Relaxed structures: Rb2NiS2

The outermost plane of S on both faces of a (010) film of Rb2NiS2 was replaced by O, Se or Te. The film has 15 atoms in its cell. They relaxed, at the in-plane lattice that an earlier step gave it.

A (010) film of Rb2NiS2, about 11 Å thick (on the ordered crystal's own axes), relaxed in PBEsol:
15
Lattice="9.7696 0 0 0 3.4373 0 0 0 22.9653" pbc="T T F"
S 4.885 1.719 6.634
Rb 2.058 1.719 7.965
Rb 7.712 1.719 7.965
Ni 4.885 0 8.056
S 4.885 1.719 9.458
S 0 0 10.04
Rb 3.046 0 11.483
Rb 6.724 0 11.483
Ni 0 1.719 11.483
S 0 0 12.925
S 4.885 1.719 13.507
Ni 4.885 0 14.91
Rb 2.058 1.719 15
Rb 7.712 1.719 15
S 4.885 1.719 16.331

A (010) film of Rb2NiS2, about 11 Å thick (on the ordered crystal's own axes), with O for the outermost S, relaxed in PBEsol:
15
Lattice="9.7696 0 0 0 3.4373 0 0 0 22.6984" pbc="T T F"
O 4.885 1.719 6.982
Rb 2.274 1.719 7.67
Rb 7.496 1.719 7.67
Ni 4.885 0 8.112
S 4.885 1.719 9.445
S 0 0 9.894
Rb 2.962 0 11.349
Rb 6.807 0 11.349
Ni 0 1.719 11.349
S 0 0 12.804
S 4.885 1.719 13.254
Ni 4.885 0 14.586
Rb 2.274 1.719 15.028
Rb 7.496 1.719 15.028
O 4.885 1.719 15.716

A (010) film of Rb2NiS2, about 11 Å thick (on the ordered crystal's own axes), with Se for the outermost S, relaxed in PBEsol:
15
Lattice="9.7696 0 0 0 3.4373 0 0 0 22.6984" pbc="T T F"
Se 4.885 1.719 6.328
Ni 4.885 0 7.899
Rb 2.032 1.719 7.859
Rb 7.738 1.719 7.859
S 4.885 1.719 9.298
S 0 0 9.91
Rb 3.063 0 11.349
Rb 6.707 0 11.349
Ni 0 1.719 11.349
S 0 0 12.789
S 4.885 1.719 13.4
Ni 4.885 0 14.8
Rb 2.032 1.719 14.839
Rb 7.738 1.719 14.839
Se 4.885 1.719 16.37

A (010) film of Rb2NiS2, about 11 Å thick (on the ordered crystal's own axes), with Te for the outermost S, relaxed in PBEsol:
15
Lattice="9.7696 0 0 0 3.4373 0 0 0 22.6984" pbc="T T F"
Te 4.885 1.719 6.063
Ni 4.885 0 7.853
Rb 1.997 1.719 7.899
Rb 7.772 1.719 7.899
S 4.885 1.719 9.258
S 0 0 9.915
Rb 3.089 0 11.349
Rb 6.681 0 11.349
Ni 0 1.719 11.349
S 0 0 12.783
S 4.885 1.719 13.44
Ni 4.885 0 14.846
Rb 1.997 1.719 14.799
Rb 7.772 1.719 14.799
Te 4.885 1.719 16.635
